Relaxed structures: SrTe

In SrTe, a fraction x of the Sr atoms was replaced by Pb. Every composition used one cell of 8 atoms with 4 of these sites, and the atoms and the lattice relaxed.

SrPb3Te4 (Pm-3m), relaxed in PBE (GPAW):
{"group": "Pm-3m", "cell": {"a": 6.603}, "sites": [["Pb", "3d", 0, 0, 0.5], ["Sr", "1b", 0.5, 0.5, 0.5], ["Te", "1a", 0, 0, 0], ["Te", "3c", 0, 0.5, 0.5]]}
